Relaxed structures: Ti2CrN3

Shear strain was applied to Ti2CrN3 between [010] and [001]. The strain is the decrease of the right angle between them, in hundredths of a radian. Indices refer to the conventional cell of the ordered crystal (C2/m). On the cubic axes of the simpler crystal in which Ti and Cr aren't told apart, [001] is of the type <211> and [010] is of the type <110>. Only the atoms relaxed in the strained cells.

Ti2CrN3 (C2/m), +1.5% shear strain between [010] and [001], spin-polarized, relaxed in PBEsol:
{"group": "P-1", "cell": {"a": 5.045, "b": 5.098, "c": 5.109, "alpha": 60.22, "beta": 70.27, "gamma": 81.02}, "sites": [["Cr", "2i", 0.0004, 0.3335, 0.8331], ["N", "2i", 0.2458, 0, 0.7555], ["N", "2i", 0.2462, 0.6626, 0.4174], ["N", "2i", 0.2466, 0.3369, 0.0811], ["Ti", "1b", 0, 0, 0.5], ["Ti", "1d", 0.5, 0, 0], ["Ti", "2i", 0.4987, 0.6628, 0.6686]]}

Ti2CrN3 (C2/m), +3% shear strain between [010] and [001], spin-polarized, relaxed in PBEsol:
{"group": "P-1", "cell": {"a": 5.045, "b": 5.087, "c": 5.109, "alpha": 60.44, "beta": 70.27, "gamma": 81.75}, "sites": [["Cr", "2i", 0.0009, 0.3335, 0.833], ["N", "2i", 0.2458, 0.0001, 0.7555], ["N", "2i", 0.246, 0.6624, 0.417], ["N", "2i", 0.2467, 0.3367, 0.0816], ["Ti", "1b", 0, 0, 0.5], ["Ti", "1d", 0.5, 0, 0], ["Ti", "2i", 0.4973, 0.6629, 0.6685]]}

Ti2CrN3 (C2/m), +4.5% shear strain between [010] and [001], spin-polarized, relaxed in PBEsol:
{"group": "P-1", "cell": {"a": 5.046, "b": 5.077, "c": 5.109, "alpha": 60.66, "beta": 70.27, "gamma": 82.49}, "sites": [["Cr", "2i", 0.0013, 0.3334, 0.8328], ["N", "2i", 0.2458, 0.0002, 0.7554], ["N", "2i", 0.2458, 0.6622, 0.4167], ["N", "2i", 0.2469, 0.3364, 0.082], ["Ti", "1b", 0, 0, 0.5], ["Ti", "1d", 0.5, 0, 0], ["Ti", "2i", 0.4959, 0.663, 0.6685]]}
